Relaxed structures: MgZn2S3

Films of MgZn2S3 with (11-20) faces were cut to different thicknesses. Each has the bulk's composition, and bare surfaces. Indices refer to the conventional cell of the ordered crystal (R3m). The in-plane lattice was held at the bulk's, and all atoms relaxed.

MgZn2S3 (R3m), relaxed in PBEsol (VASP):
{"group": "R3m", "cell": {"a": 3.851, "c": 28.452}, "sites": [["Mg", "3a", 0, 0, 0.2223], ["S", "3a", 0, 0, 0.0835], ["S", "3a", 0, 0, 0.3085], ["S", "3a", 0, 0, 0.5245], ["Zn", "3a", 0, 0, 0.0017], ["Zn", "3a", 0, 0, 0.4429]]}

The (11-20) surface of MgZn2S3 (R3m), 3.8 Å film, relaxed in PBEsol (VASP):
12
Lattice="9.7438 0.0016 0 -1.5219 6.4916 0 0 0 14.9235" pbc="T T F"
S 2.784 6.312 6.261
S 0.531 1.465 6.388
S 6.773 2.759 6.442
Zn 6.217 0.668 7.08
Mg 2.819 1.467 7.068
Zn 8.866 3.022 7.218
Zn 8.105 6.268 7.705
Zn 5.456 3.914 7.844
Mg 2.059 4.713 7.856
S -0.23 4.711 8.536
S 6.012 6.005 8.482
S 3.545 3.066 8.662

The (11-20) surface of MgZn2S3 (R3m), 5.8 Å film, relaxed in PBEsol (VASP):
18
Lattice="9.7438 0.0016 0 -1.5219 6.4916 0 0 0 16.8471" pbc="T T F"
S 2.724 6.253 6.307
S 0.442 1.192 6.402
S 6.697 2.851 6.437
Mg 2.77 1.574 6.685
Zn 6.186 0.706 6.889
Zn 8.885 2.928 6.937
Zn 0.023 0.102 8.424
S 3.504 3.07 8.424
Zn 5.797 3.656 8.424
S -0.214 4.58 8.424
Mg 2.238 5.135 8.424
S 5.946 6.018 8.424
Zn 8.885 2.928 9.91
Zn 6.186 0.706 9.958
Mg 2.77 1.574 10.162
S 0.442 1.192 10.445
S 6.697 2.851 10.41
S 2.724 6.253 10.54

The (11-20) surface of MgZn2S3 (R3m), 7.7 Å film, relaxed in PBEsol (VASP):
24
Lattice="9.7438 0.0016 0 -1.5219 6.4916 0 0 0 18.7706" pbc="T T F"
S 2.717 6.273 6.238
S 0.428 1.219 6.375
S 6.698 2.807 6.453
Mg 2.75 1.548 6.754
Zn 6.154 0.683 6.958
Zn 8.858 2.9 7.057
Zn 0.008 0.054 8.309
Mg 2.172 5.094 8.265
S 3.479 3.076 8.447
Zn 5.75 3.659 8.355
S 5.944 6.003 8.444
S -0.244 4.56 8.487
S 0.517 1.314 10.283
S 6.705 2.758 10.327
S 2.718 6.321 10.323
Zn 6.511 0.413 10.415
Mg 2.933 1.848 10.506
Zn -0.753 3.3 10.462
Zn 8.097 6.146 11.714
Zn 5.393 3.929 11.812
Mg 1.989 4.794 12.016
S 5.938 6.053 12.317
S -0.333 4.464 12.396
S 3.478 3.027 12.533
